Relaxed structures: Y6ScGaN8

In Y6ScGaN8, every Sc atom was replaced by Al or In. Each began in the structure of Y6ScGaN8, and the atoms and the lattice relaxed within its symmetry.

Y6AlGaN8 (C2/m), relaxed in LDA (VASP):
{"group": "C2/m", "cell": {"a": 21.288, "b": 3.32, "c": 5.751, "beta": 95.16}, "sites": [["Al", "2d", 0, 0.5, 0.5], ["Ga", "2a", 0, 0, 0], ["N", "4i", 0.0522, 0.5, 0.1916], ["N", "4i", 0.0527, 0, 0.6773], ["N", "4i", 0.1831, 0, 0.0601], ["N", "4i", 0.1838, 0.5, 0.5622], ["Y", "4i", 0.1159, 0.5, 0.8723], ["Y", "4i", 0.1172, 0, 0.3722], ["Y", "4i", 0.2498, 0, 0.7503]]}

Y6AlGaN8 (C2/m), held on the lattice of Y6ScGaN8, relaxed in LDA (VASP):
{"group": "C2/m", "cell": {"a": 21.7, "b": 3.324, "c": 5.823, "beta": 95.94}, "sites": [["Al", "2d", 0, 0.5, 0.5], ["Ga", "2a", 0, 0, 0], ["N", "4i", 0.0525, 0.5, 0.1846], ["N", "4i", 0.0532, 0, 0.6703], ["N", "4i", 0.1833, 0, 0.0578], ["N", "4i", 0.1839, 0.5, 0.5594], ["Y", "4i", 0.1163, 0.5, 0.8673], ["Y", "4i", 0.1175, 0, 0.3677], ["Y", "4i", 0.2498, 0, 0.7503]]}
